Relaxed structures: V2TiWS8

In V2TiWS8, every Ti atom was replaced by Sn or Hf. Each began in the structure of V2TiWS8, and the atoms and the lattice relaxed within its symmetry.

V2SnWS8 (Pmm2), spin-polarized, relaxed in rVV10:
{"group": "Pmm2", "cell": {"a": 3.313, "b": 12.112, "c": 5.831}, "sites": [["S", "2g", 0, 0.1239, 0.3395], ["S", "2g", 0, 0.3723, 0.6917], ["S", "2h", 0.5, 0.1223, 0.8307], ["S", "2h", 0.5, 0.3664, 0.1365], ["Sn", "1b", 0, 0.5, 0.3344], ["V", "1a", 0, 0, 0.6729], ["V", "1d", 0.5, 0.5, 0.8311], ["W", "1c", 0.5, 0, 0.1651]]}

V2SnWS8 (Pmm2), spin-polarized, relaxed in HSE06+D3(BJ):
{"group": "Pmm2", "cell": {"a": 3.221, "b": 11.718, "c": 5.639}, "sites": [["S", "2g", 0, 0.1262, 0.3376], ["S", "2g", 0, 0.3709, 0.6883], ["S", "2h", 0.5, 0.1261, 0.829], ["S", "2h", 0.5, 0.3645, 0.1435], ["Sn", "1b", 0, 0.5, 0.3332], ["V", "1a", 0, 0, 0.6764], ["V", "1d", 0.5, 0.5, 0.8326], ["W", "1c", 0.5, 0, 0.1608]]}

V2HfWS8 (Pmm2), spin-polarized, relaxed in rVV10:
{"group": "Pmm2", "cell": {"a": 3.302, "b": 12.133, "c": 5.742}, "sites": [["Hf", "1b", 0, 0.5, 0.3274], ["S", "2g", 0, 0.1242, 0.3381], ["S", "2g", 0, 0.375, 0.6845], ["S", "2h", 0.5, 0.1232, 0.8282], ["S", "2h", 0.5, 0.3681, 0.151], ["V", "1a", 0, 0, 0.6718], ["V", "1d", 0.5, 0.5, 0.8343], ["W", "1c", 0.5, 0, 0.1631]]}

V2HfWS8 (Pmm2), spin-polarized, relaxed in HSE06+D3(BJ):
{"group": "Pmm2", "cell": {"a": 3.214, "b": 11.731, "c": 5.589}, "sites": [["Hf", "1b", 0, 0.5, 0.3296], ["S", "2g", 0, 0.1264, 0.3374], ["S", "2g", 0, 0.3726, 0.6873], ["S", "2h", 0.5, 0.1264, 0.8274], ["S", "2h", 0.5, 0.3658, 0.1492], ["V", "1a", 0, 0, 0.6755], ["V", "1d", 0.5, 0.5, 0.8319], ["W", "1c", 0.5, 0, 0.1603]]}

V2HfWS8 (Pmm2), held on the lattice of V2TiWS8, spin-polarized, relaxed in r2SCAN+D3(BJ):
{"group": "Pmm2", "cell": {"a": 3.2, "b": 12.048, "c": 5.573}, "sites": [["Hf", "1b", 0, 0.5, 0.3239], ["S", "2g", 0, 0.1243, 0.3389], ["S", "2g", 0, 0.3753, 0.683], ["S", "2h", 0.5, 0.1243, 0.8282], ["S", "2h", 0.5, 0.3668, 0.1513], ["V", "1a", 0, 0, 0.6751], ["V", "1d", 0.5, 0.5, 0.8367], ["W", "1c", 0.5, 0, 0.1616]]}

V2HfWS8 (Pmm2), held on the lattice of V2TiWS8, spin-polarized, relaxed in rVV10:
{"group": "Pmm2", "cell": {"a": 3.247, "b": 12.097, "c": 5.647}, "sites": [["Hf", "1b", 0, 0.5, 0.3259], ["S", "2g", 0, 0.1257, 0.3394], ["S", "2g", 0, 0.3739, 0.6839], ["S", "2h", 0.5, 0.1249, 0.8276], ["S", "2h", 0.5, 0.3661, 0.151], ["V", "1a", 0, 0, 0.6727], ["V", "1d", 0.5, 0.5, 0.8348], ["W", "1c", 0.5, 0, 0.1627]]}

V2HfWS8 (Pmm2), held on the lattice of V2TiWS8, spin-polarized, relaxed in HSE06+D3(BJ):
{"group": "Pmm2", "cell": {"a": 3.142, "b": 11.65, "c": 5.488}, "sites": [["Hf", "1b", 0, 0.5, 0.3228], ["S", "2g", 0, 0.1284, 0.3399], ["S", "2g", 0, 0.3717, 0.6843], ["S", "2h", 0.5, 0.1286, 0.8265], ["S", "2h", 0.5, 0.3617, 0.1502], ["V", "1a", 0, 0, 0.6756], ["V", "1d", 0.5, 0.5, 0.8389], ["W", "1c", 0.5, 0, 0.1608]]}
